Relaxed structures: Cr3As

One point defect at a time was put into Cr3As: C interstitial; H interstitial. The perfect cell has 32 atoms. Its lattice was held, and the atoms relaxed.

Cr3As (Pm-3n), relaxed in r2SCAN:
{"group": "Pm-3n", "cell": {"a": 4.539}, "sites": [["As", "2a", 0, 0, 0], ["Cr", "6d", 0, 0.25, 0.5]]}

A neutral C interstitial in Cr3As (Pm-3n), 32-atom cell, relaxed in r2SCAN:
33
Lattice="-4.5388 -4.5388 4.5388 4.5388 4.5388 4.5388 -4.5388 4.5388 4.5388" pbc="T T T"
Cr -1.136 -0.009 2.279
Cr 0 2.28 3.405
Cr -2.441 -1.292 4.254
Cr -2.271 1.091 4.535
Cr -2.211 3.358 4.53
Cr 2.289 3.416 4.53
As -4.47 4.51 4.654
Cr -4.542 -2.288 5.679
C -1.745 -0.514 5.674
Cr -4.5 2.241 5.674
Cr 0.029 2.283 5.669
Cr -5.616 -0.048 6.818
Cr -3.35 0.012 6.813
As -2.268 2.293 6.824
Cr -3.382 4.493 6.814
Cr -1.097 4.507 6.787
Cr 1.13 4.549 6.775
As 2.244 6.79 6.812
As -2.316 6.68 6.864
Cr -0.967 0.182 7.094
Cr -4.548 2.295 7.95
Cr -0.006 2.286 7.943
Cr -0.015 6.828 7.937
Cr -6.799 1.091 9.035
As -4.4 4.596 9.023
As -4.51 0.036 9.075
Cr -2.269 1.15 9.112
Cr -2.227 3.377 9.1
As -0.013 4.548 9.063
Cr -2.213 5.661 9.073
Cr -4.7 2.441 10.213
As -2.23 6.75 11.233
Cr -3.35 4.54 11.39

A neutral C interstitial in Cr3As (Pm-3n), 32-atom cell, relaxed in PBEsol:
33
Lattice="-4.5193 -4.5193 4.5193 4.5193 4.5193 4.5193 -4.5193 4.5193 4.5193" pbc="T T T"
Cr -1.133 -0.009 2.273
Cr -0.003 2.273 3.39
Cr -2.437 -1.297 4.232
Cr -2.247 1.074 4.523
Cr -2.205 3.346 4.516
Cr 2.279 3.403 4.507
As -4.456 4.491 4.639
C -1.721 -0.528 5.65
Cr -4.478 2.229 5.65
Cr 0.031 2.279 5.647
Cr -4.528 -2.28 5.653
Cr 1.117 4.533 6.746
Cr -5.595 -0.044 6.784
Cr -3.323 -0.002 6.776
As -2.262 2.277 6.791
Cr -3.368 4.475 6.788
Cr -1.091 4.49 6.76
As -2.309 6.659 6.832
As 2.233 6.761 6.789
Cr -0.952 0.188 7.068
Cr -4.53 2.282 7.916
Cr -0.012 2.282 7.909
Cr -0.012 6.8 7.902
As -4.49 0.037 9.03
Cr -6.772 1.08 8.999
As -0.007 4.532 9.028
As -4.389 4.579 8.987
Cr -2.205 5.638 9.031
Cr -2.263 1.153 9.073
Cr -2.22 3.361 9.059
Cr -4.684 2.435 10.169
As -2.22 6.726 11.18
Cr -3.329 4.523 11.339

A neutral H interstitial in Cr3As (Pm-3n), 32-atom cell, relaxed in r2SCAN:
{"group": "I-4m2", "cell": {"a": 9.078, "c": 9.078}, "sites": [["As", "8i", 0, 0.2481, 0.1236], ["As", "8i", 0, 0.2498, 0.6271], ["Cr", "8g", 0.25, 0.25, 0], ["Cr", "8h", 0.2498, 0.2502, 0.25], ["Cr", "8i", 0, 0.1244, 0.3763], ["Cr", "8i", 0, 0.1246, 0.8745], ["Cr", "8i", 0, 0.3693, 0.3801], ["Cr", "8i", 0, 0.3751, 0.8747], ["H", "2c", 0, 0.5, 0.25]]}

A neutral H interstitial in Cr3As (Pm-3n), 32-atom cell, relaxed in PBEsol:
{"group": "I-4m2", "cell": {"a": 9.039, "c": 9.039}, "sites": [["As", "8i", 0, 0.2486, 0.1237], ["As", "8i", 0, 0.2499, 0.6271], ["Cr", "8g", 0.2499, 0.2499, 0], ["Cr", "8h", 0.2499, 0.2501, 0.25], ["Cr", "8i", 0, 0.1242, 0.3762], ["Cr", "8i", 0, 0.1246, 0.8746], ["Cr", "8i", 0, 0.3689, 0.3801], ["Cr", "8i", 0, 0.3751, 0.8747], ["H", "2c", 0, 0.5, 0.25]]}
